Computed properties of WHf2O6 (C2)

WHf2O6 was modelled from WTi2O6 (C2; itself made from TiO2 by substitution) by replacing Ti by Hf.

The geometry is from PBEsol (our DFT code, 420 eV cutoff) under symmetry constraints. Single-point runs followed with the hybrid HSE06 (our DFT code), MN15-L (VASP) and r2SCAN (GPAW).

Computing times, on virtual CPUs of a shared AMD EPYC server
Method | k-points | One run
PBEsol (our DFT code) | 7×7×5 | 87 s on 1 CPU
MN15-L (VASP) | 7×7×5 | not given
r2SCAN (GPAW) | 7×7×5 | not given
HSE06 (our DFT code) | 7×7×5 | 3.1 min on 8 CPUs
One run is the wall time to compute the 9-atom cell from scratch, at fixed geometry with those k-points, plus any analysis of its bands, orbitals and charges, which differs between methods.

Spin-orbit coupling is left out of the properties listed below, though the crystal holds W. MN15-L is a nonseparable meta-GGA of the Minnesota family, fitted mostly to molecules. MN15-L typically makes a semiconductor's gap 0.5 eV too narrow.

data_WHf2O6
_symmetry_space_group_name_H-M 'C2'
_symmetry_Int_Tables_number 5
_cell_length_a 10.62
_cell_length_b 5.381
_cell_length_c 7.063
_cell_angle_alpha 90
_cell_angle_beta 90.28
_cell_angle_gamma 90
loop_
_atom_site_label
_atom_site_fract_x
_atom_site_fract_y
_atom_site_fract_z
O1 0.3842 0.0864 0.1858
O2 0.1834 0.0011 0.498
O3 0.1239 0.4123 0.1752
Hf1 0.2522 0.2504 0.3313
W1 0 0.4996 0

Band gap (eV): PBEsol gives 0.56, HSE06 gives 1.97, MN15-L gives 1.10, r2SCAN gives 1.13
Formation energy (eV/atom): PBEsol gives −2.534
Volume per atom (Å³): PBEsol gives 22.42

In PBEsol the gap is indirect; the valence edge is mainly W d; the conduction edge is mainly W d and Hf d. The machine-learned potential MACE-MPA-0 has no result, as it relaxes the crystal to another structure.